Relaxed structures: Au2InGa2

One point defect at a time was put into Au2InGa2: In vacancy; Ga-on-In antisite; Au vacancy. The perfect cell has 30 atoms. Its lattice was held, and the atoms relaxed.

Au2InGa2 (P63/mmc), relaxed in r2SCAN (VASP):
{"group": "P6_3/mmc", "cell": {"a": 4.219, "c": 13.082}, "sites": [["Au", "4f", "1/3", "2/3", 0.6375], ["Ga", "4f", "1/3", "2/3", 0.0631], ["In", "2b", 0, 0, 0.25]]}

Au2InGa2 (P63/mmc), relaxed in PBEsol (GPAW):
{"group": "P6_3/mmc", "cell": {"a": 4.207, "c": 13.017}, "sites": [["Au", "4f", "1/3", "2/3", 0.1384], ["Ga", "4f", "1/3", "2/3", 0.5639], ["In", "2b", 0, 0, 0.25]]}

A neutral In vacancy in Au2InGa2 (P63/mmc), 30-atom cell, relaxed in r2SCAN (VASP):
{"group": "P-62m", "cell": {"a": 7.307, "c": 13.082}, "sites": [["Au", "6i", 0, 0.3316, 0.1106], ["Au", "6i", 0, 0.6656, 0.3861], ["Ga", "6i", 0, 0.3326, 0.3116], ["Ga", "6i", 0, 0.6736, 0.183], ["In", "1b", 0, 0, 0.5], ["In", "2c", "1/3", "2/3", 0], ["In", "2d", "1/3", "2/3", 0.5]]}

A neutral In vacancy in Au2InGa2 (P63/mmc), 30-atom cell, relaxed in PBEsol (GPAW):
{"group": "P-62m", "cell": {"a": 7.287, "c": 13.017}, "sites": [["Au", "6i", 0, 0.3318, 0.1098], ["Au", "6i", 0, 0.6659, 0.3872], ["Ga", "6i", 0, 0.3329, 0.3122], ["Ga", "6i", 0, 0.6728, 0.1827], ["In", "1b", 0, 0, 0.5], ["In", "2c", "1/3", "2/3", 0], ["In", "2d", "1/3", "2/3", 0.5]]}

A neutral Ga-on-In antisite in Au2InGa2 (P63/mmc), 30-atom cell, relaxed in r2SCAN (VASP):
{"group": "P-62m", "cell": {"a": 7.307, "c": 13.082}, "sites": [["Au", "6i", 0, 0.3202, 0.11], ["Au", "6i", 0, 0.6655, 0.3869], ["Ga", "1a", 0, 0, 0], ["Ga", "6i", 0, 0.3309, 0.3115], ["Ga", "6i", 0, 0.6585, 0.1854], ["In", "1b", 0, 0, 0.5], ["In", "2c", "1/3", "2/3", 0], ["In", "2d", "1/3", "2/3", 0.5]]}

A neutral Ga-on-In antisite in Au2InGa2 (P63/mmc), 30-atom cell, relaxed in PBEsol (GPAW):
{"group": "P-62m", "cell": {"a": 7.287, "c": 13.017}, "sites": [["Au", "6i", 0, 0.321, 0.1094], ["Au", "6i", 0, 0.6653, 0.3878], ["Ga", "1a", 0, 0, 0], ["Ga", "6i", 0, 0.3309, 0.3124], ["Ga", "6i", 0, 0.6587, 0.1846], ["In", "1b", 0, 0, 0.5], ["In", "2c", "1/3", "2/3", 0], ["In", "2d", "1/3", "2/3", 0.5]]}

A neutral Au vacancy in Au2InGa2 (P63/mmc), 30-atom cell, relaxed in r2SCAN (VASP):
{"group": "P31m", "cell": {"a": 7.307, "c": 13.082}, "sites": [["Au", "1a", 0, 0, 0.361], ["Au", "2b", "1/3", "2/3", 0.1365], ["Au", "2b", "1/3", "2/3", 0.3586], ["Au", "3c", 0, 0.3275, 0.8653], ["Au", "3c", 0, 0.3345, 0.6373], ["Ga", "1a", 0, 0, 0.5629], ["Ga", "1a", 0, 0, 0.9614], ["Ga", "2b", "1/3", "2/3", 0.5614], ["Ga", "2b", "1/3", "2/3", 0.9375], ["Ga", "3c", 0, 0.3179, 0.0684], ["Ga", "3c", 0, 0.3347, 0.4346], ["In", "3c", 0, 0.6661, 0.7515], ["In", "3c", 0, 0.6887, 0.2389]]}

A neutral Au vacancy in Au2InGa2 (P63/mmc), 30-atom cell, relaxed in PBEsol (GPAW):
{"group": "P31m", "cell": {"a": 7.287, "c": 13.017}, "sites": [["Au", "1a", 0, 0, 0.3598], ["Au", "2b", "1/3", "2/3", 0.1372], ["Au", "2b", "1/3", "2/3", 0.3577], ["Au", "3c", 0, 0.3273, 0.8645], ["Au", "3c", 0, 0.3343, 0.6383], ["Ga", "1a", 0, 0, 0.5638], ["Ga", "1a", 0, 0, 0.9572], ["Ga", "2b", "1/3", "2/3", 0.562], ["Ga", "2b", "1/3", "2/3", 0.9372], ["Ga", "3c", 0, 0.3154, 0.07], ["Ga", "3c", 0, 0.3344, 0.4338], ["In", "3c", 0, 0.6657, 0.7515], ["In", "3c", 0, 0.6877, 0.2394]]}
